Relaxed structures: ZrPdSi

In ZrPdSi, one Zr atom in 8 was replaced by V, Y or Bi. All runs used one cell of 24 atoms, in which the atoms and the lattice relaxed.

V substituting for Zr in ZrPdSi (Pnma), 1 in 8, spin-polarized, relaxed in r2SCAN:
24
Lattice="-6.5851 3.8875 0.0104 6.5851 3.8875 -0.0104 0.0121 3.8875 -7.5704" pbc="T T T"
Pd -2.328 8.747 -7.089
Pd 4.231 8.747 -7.131
Si 1.736 4.859 -6.68
Si 1.736 8.747 -6.613
Zr -0.173 6.81 -6.211
Zr -0.173 10.684 -6.211
Zr -3.453 6.824 -5.129
Zr 3.132 6.783 -5.139
Si -1.571 4.859 -4.728
Si -1.571 8.747 -4.623
Pd 0.968 4.859 -4.249
Pd 0.95 8.747 -4.235
Pd -0.947 2.929 -3.312
Pd -0.947 6.79 -3.312
Si 1.617 2.954 -2.842
Si 1.617 6.765 -2.842
V 3.499 4.859 -2.456
Zr -3.115 4.859 -2.415
Zr 0.148 0.972 -1.398
Zr 0.19 4.859 -1.356
Si -1.759 2.889 -0.956
Si -1.759 6.83 -0.956
Pd -4.234 2.9 -0.477
Pd 2.351 2.931 -0.487

V substituting for Zr in ZrPdSi (Pnma), 1 in 8, spin-polarized, relaxed in PBEsol:
24
Lattice="-6.5281 3.8519 0.0105 6.5281 3.8519 -0.0105 0.0122 3.8519 -7.5293" pbc="T T T"
Pd -2.306 8.667 -7.05
Pd 4.195 8.667 -7.092
Si 1.722 4.815 -6.643
Si 1.724 8.667 -6.57
Zr -0.179 6.752 -6.186
Zr -0.179 10.582 -6.186
Zr 3.101 6.719 -5.104
Zr -3.427 6.763 -5.094
Si -1.554 4.815 -4.707
Si -1.561 8.667 -4.588
Pd 0.953 4.815 -4.235
Pd 0.954 8.667 -4.2
Pd -0.93 2.902 -3.3
Pd -0.93 6.727 -3.3
Si 1.612 2.942 -2.818
Si 1.612 6.687 -2.818
Zr -3.079 4.815 -2.406
V 3.455 4.815 -2.449
Zr 0.157 0.963 -1.389
Zr 0.188 4.815 -1.342
Si -1.753 2.854 -0.967
Si -1.753 6.775 -0.967
Pd -4.201 2.869 -0.464
Pd 2.327 2.908 -0.475

V substituting for Zr in ZrPdSi (Pnma), 1 in 8, spin-polarized, relaxed in r2SCAN+D3(BJ):
24
Lattice="-6.5467 3.8653 0.0105 6.5467 3.8653 -0.0105 0.0122 3.8653 -7.5347" pbc="T T T"
Pd -2.313 8.697 -7.055
Pd 4.207 8.697 -7.097
Si 1.726 4.832 -6.647
Si 1.726 8.697 -6.579
Zr -0.174 6.771 -6.184
Zr -0.174 10.623 -6.184
Zr 3.113 6.744 -5.113
Zr -3.434 6.785 -5.102
Si -1.561 4.832 -4.707
Si -1.564 8.697 -4.6
Pd 0.962 4.832 -4.231
Pd 0.947 8.697 -4.214
Pd -0.94 2.913 -3.297
Pd -0.94 6.751 -3.297
Si 1.61 2.94 -2.827
Si 1.61 6.723 -2.827
Zr -3.095 4.832 -2.406
V 3.477 4.832 -2.445
Zr 0.15 0.966 -1.39
Zr 0.189 4.832 -1.347
Si -1.751 2.871 -0.956
Si -1.751 6.793 -0.956
Pd -4.21 2.883 -0.473
Pd 2.336 2.915 -0.484

V substituting for Zr in ZrPdSi (Pnma), 1 in 8, spin-polarized, relaxed in r2SCANh:
24
Lattice="-6.5763 3.8847 0.011 6.5763 3.8847 -0.011 0.0128 3.8847 -7.5446" pbc="T T T"
Pd -2.327 8.741 -7.066
Pd 4.228 8.741 -7.112
Si 1.736 4.856 -6.654
Si 1.735 8.741 -6.596
Zr -0.167 6.802 -6.185
Zr -0.167 10.679 -6.185
Zr -3.445 6.813 -5.114
Zr 3.131 6.783 -5.125
Si -1.569 4.856 -4.711
Si -1.564 8.741 -4.613
Pd 0.976 4.856 -4.226
Pd 0.945 8.741 -4.225
Pd -0.949 2.928 -3.302
Pd -0.949 6.784 -3.302
Si 1.611 2.943 -2.835
Si 1.611 6.768 -2.835
Zr -3.117 4.856 -2.408
V 3.503 4.856 -2.439
Zr 0.14 0.971 -1.393
Zr 0.185 4.856 -1.357
Si -1.755 2.892 -0.945
Si -1.755 6.82 -0.945
Pd -4.23 2.901 -0.476
Pd 2.346 2.926 -0.487

V substituting for Zr in ZrPdSi (Pnma), 1 in 8, spin-polarized, relaxed in HSE06:
24
Lattice="-6.5749 3.886 0.0134 6.5749 3.886 -0.0134 0.0156 3.886 -7.5495" pbc="T T T"
Pd -2.324 8.744 -7.073
Pd 4.232 8.744 -7.114
Si 1.734 4.857 -6.654
Si 1.73 8.744 -6.601
Zr -0.162 6.802 -6.188
Zr -0.162 10.685 -6.188
Zr -3.443 6.816 -5.116
Zr 3.131 6.785 -5.13
Si -1.575 4.857 -4.713
Si -1.566 8.744 -4.625
Pd 0.976 4.858 -4.226
Pd 0.944 8.744 -4.229
Pd -0.947 2.928 -3.303
Pd -0.947 6.787 -3.303
Si 1.612 2.939 -2.838
Si 1.612 6.776 -2.838
Zr -3.116 4.858 -2.407
V 3.509 4.858 -2.444
Zr 0.138 0.972 -1.393
Zr 0.187 4.858 -1.361
Si -1.745 2.894 -0.941
Si -1.745 6.821 -0.941
Pd -4.229 2.904 -0.476
Pd 2.345 2.925 -0.49

Y substituting for Zr in ZrPdSi (Pnma), 1 in 8, relaxed in r2SCAN:
24
Lattice="-6.6733 3.9189 -0.0104 6.6733 3.9189 0.0104 -0.012 3.9189 -7.6468" pbc="T T T"
Pd -2.399 8.818 -7.195
Pd 4.305 8.818 -7.159
Si 1.737 4.899 -6.672
Si 1.746 8.818 -6.729
Zr -0.167 6.853 -6.252
Zr -0.167 10.782 -6.252
Zr -3.513 6.84 -5.234
Zr 3.16 6.877 -5.223
Si -1.588 4.899 -4.759
Si -1.582 8.818 -4.83
Pd 0.962 4.899 -4.271
Pd 0.925 8.818 -4.315
Pd -0.974 2.949 -3.344
Pd -0.974 6.848 -3.344
Si 1.537 2.895 -2.91
Si 1.537 6.902 -2.91
Zr -3.185 4.899 -2.455
Y 3.507 4.899 -2.423
Zr 0.181 0.98 -1.352
Zr 0.168 4.899 -1.382
Si -1.718 2.966 -0.896
Si -1.718 6.831 -0.896
Pd 2.374 2.907 -0.472
Pd -4.299 2.971 -0.482

Y substituting for Zr in ZrPdSi (Pnma), 1 in 8, relaxed in PBEsol:
24
Lattice="-6.6135 3.8898 -0.0089 6.6135 3.8898 0.0089 -0.0103 3.8898 -7.6024" pbc="T T T"
Pd -2.372 8.752 -7.154
Pd 4.267 8.752 -7.122
Si 1.735 8.752 -6.685
Si 1.728 4.862 -6.629
Zr -0.169 6.802 -6.223
Zr -0.169 10.702 -6.223
Zr -3.484 6.789 -5.193
Zr 3.13 6.825 -5.184
Si -1.566 8.752 -4.8
Si -1.571 4.862 -4.735
Pd 0.921 8.752 -4.288
Pd 0.952 4.862 -4.246
Pd -0.963 2.925 -3.33
Pd -0.963 6.799 -3.33
Si 1.526 2.877 -2.885
Si 1.526 6.848 -2.885
Zr -3.15 4.862 -2.446
Y 3.477 4.862 -2.418
Zr 0.168 4.862 -1.371
Zr 0.181 0.972 -1.34
Si -1.71 2.942 -0.901
Si -1.71 6.783 -0.901
Pd -4.261 2.947 -0.473
Pd 2.352 2.887 -0.464

Y substituting for Zr in ZrPdSi (Pnma), 1 in 8, relaxed in r2SCAN+D3(BJ):
24
Lattice="-6.6351 3.8974 -0.0104 6.6351 3.8974 0.0104 -0.012 3.8974 -7.6124" pbc="T T T"
Pd -2.384 8.769 -7.163
Pd 4.28 8.769 -7.128
Si 1.736 8.769 -6.697
Si 1.728 4.872 -6.641
Zr -0.168 6.815 -6.226
Zr -0.168 10.723 -6.226
Zr -3.494 6.803 -5.207
Zr 3.141 6.838 -5.196
Si -1.574 8.769 -4.808
Si -1.579 4.872 -4.739
Pd 0.957 4.872 -4.253
Pd 0.922 8.769 -4.296
Pd -0.97 2.932 -3.329
Pd -0.97 6.812 -3.329
Si 1.53 2.88 -2.894
Si 1.53 6.863 -2.894
Zr -3.165 4.872 -2.446
Y 3.488 4.872 -2.415
Zr 0.168 4.872 -1.375
Zr 0.18 0.974 -1.345
Si -1.709 2.949 -0.896
Si -1.709 6.794 -0.896
Pd 2.36 2.892 -0.47
Pd -4.275 2.954 -0.48

Y substituting for Zr in ZrPdSi (Pnma), 1 in 8, relaxed in HSE06:
24
Lattice="-6.6626 3.9097 -0.0105 6.6626 3.9097 0.0105 -0.0122 3.9097 -7.6272" pbc="T T T"
Pd -2.396 8.797 -7.184
Pd 4.297 8.797 -7.144
Si 1.726 4.887 -6.653
Si 1.732 8.797 -6.707
Zr -0.167 6.836 -6.231
Zr -0.167 10.757 -6.231
Zr -3.505 6.824 -5.226
Zr 3.157 6.86 -5.216
Si -1.587 8.797 -4.823
Si -1.593 4.887 -4.748
Pd 0.963 4.887 -4.257
Pd 0.923 8.797 -4.3
Pd -0.972 2.944 -3.336
Pd -0.972 6.831 -3.336
Si 1.541 2.888 -2.904
Si 1.541 6.886 -2.904
Zr -3.182 4.887 -2.447
Y 3.503 4.887 -2.415
Zr 0.18 0.977 -1.352
Zr 0.168 4.887 -1.381
Si -1.707 2.959 -0.892
Si -1.707 6.816 -0.892
Pd 2.37 2.901 -0.469
Pd -4.293 2.963 -0.479

Bi substituting for Zr in ZrPdSi (Pnma), 1 in 8, relaxed in r2SCAN:
24
Lattice="-6.6633 3.9535 -0.0127 6.6633 3.9535 0.0127 -0.0146 3.9535 -7.6565" pbc="T T T"
Pd -2.399 8.895 -7.203
Pd 4.324 8.895 -7.13
Si 1.752 4.942 -6.691
Si 1.742 8.895 -6.716
Zr -0.153 6.882 -6.251
Zr -0.153 10.909 -6.251
Zr -3.51 6.884 -5.245
Zr 3.153 6.953 -5.232
Si -1.527 8.895 -4.911
Si -1.595 4.942 -4.746
Pd 0.971 4.942 -4.275
Pd 0.895 8.895 -4.332
Pd -0.986 2.987 -3.333
Pd -0.986 6.897 -3.333
Si 1.501 2.881 -2.909
Si 1.501 7.002 -2.909
Bi 3.512 4.942 -2.564
Zr -3.193 4.942 -2.456
Zr 0.183 4.942 -1.372
Zr 0.154 0.988 -1.341
Si -1.71 3.012 -0.855
Si -1.71 6.871 -0.855
Pd 2.361 2.914 -0.477
Pd -4.302 3.016 -0.489

Bi substituting for Zr in ZrPdSi (Pnma), 1 in 8, relaxed in PBEsol:
24
Lattice="-6.6051 3.9259 -0.0118 6.6051 3.9259 0.0118 -0.0137 3.9259 -7.6096" pbc="T T T"
Pd -2.377 8.833 -7.161
Pd 4.283 8.833 -7.095
Si 1.73 8.833 -6.676
Si 1.741 4.907 -6.645
Zr -0.155 6.834 -6.22
Zr -0.155 10.833 -6.22
Zr -3.479 6.837 -5.203
Zr 3.126 6.904 -5.191
Si -1.512 8.833 -4.881
Si -1.575 4.907 -4.723
Pd 0.896 8.833 -4.307
Pd 0.963 4.907 -4.245
Pd -0.978 2.961 -3.32
Pd -0.978 6.854 -3.32
Si 1.487 2.862 -2.885
Si 1.487 6.953 -2.885
Bi 3.485 4.907 -2.531
Zr -3.162 4.907 -2.448
Zr 0.179 4.907 -1.363
Zr 0.155 0.981 -1.328
Si -1.7 2.991 -0.857
Si -1.7 6.824 -0.857
Pd 2.341 2.899 -0.47
Pd -4.265 2.99 -0.482

Bi substituting for Zr in ZrPdSi (Pnma), 1 in 8, relaxed in r2SCAN+D3(BJ):
24
Lattice="-6.6242 3.9314 -0.0125 6.6242 3.9314 0.0125 -0.0144 3.9314 -7.6201" pbc="T T T"
Pd -2.384 8.846 -7.168
Pd 4.297 8.846 -7.098
Si 1.742 4.914 -6.658
Si 1.732 8.846 -6.682
Zr -0.154 6.845 -6.225
Zr -0.154 10.847 -6.225
Zr -3.49 6.847 -5.216
Zr 3.134 6.913 -5.203
Si -1.519 8.846 -4.886
Si -1.584 4.914 -4.727
Pd 0.965 4.914 -4.255
Pd 0.892 8.846 -4.31
Pd -0.982 2.969 -3.318
Pd -0.982 6.86 -3.318
Si 1.494 2.867 -2.892
Si 1.494 6.962 -2.892
Bi 3.491 4.914 -2.551
Zr -3.172 4.914 -2.447
Zr 0.184 4.914 -1.364
Zr 0.153 0.983 -1.334
Si -1.701 2.995 -0.855
Si -1.701 6.834 -0.855
Pd 2.347 2.901 -0.475
Pd -4.277 2.996 -0.488

Bi substituting for Zr in ZrPdSi (Pnma), 1 in 8, relaxed in HSE06:
24
Lattice="-6.6507 3.9423 -0.0127 6.6507 3.9423 0.0127 -0.0146 3.9423 -7.639" pbc="T T T"
Pd -2.395 8.87 -7.193
Pd 4.312 8.87 -7.123
Si 1.737 4.928 -6.671
Si 1.726 8.87 -6.693
Zr -0.153 6.863 -6.232
Zr -0.153 10.877 -6.232
Zr -3.502 6.863 -5.243
Zr 3.149 6.935 -5.23
Si -1.534 8.87 -4.9
Si -1.597 4.928 -4.742
Pd 0.979 4.928 -4.258
Pd 0.888 8.87 -4.316
Pd -0.984 2.982 -3.324
Pd -0.984 6.874 -3.324
Si 1.503 2.871 -2.904
Si 1.503 6.985 -2.904
Bi 3.503 4.928 -2.55
Zr -3.185 4.928 -2.451
Zr 0.187 4.928 -1.37
Zr 0.155 0.986 -1.338
Si -1.697 3.003 -0.851
Si -1.697 6.852 -0.851
Pd 2.356 2.906 -0.477
Pd -4.294 3.008 -0.49
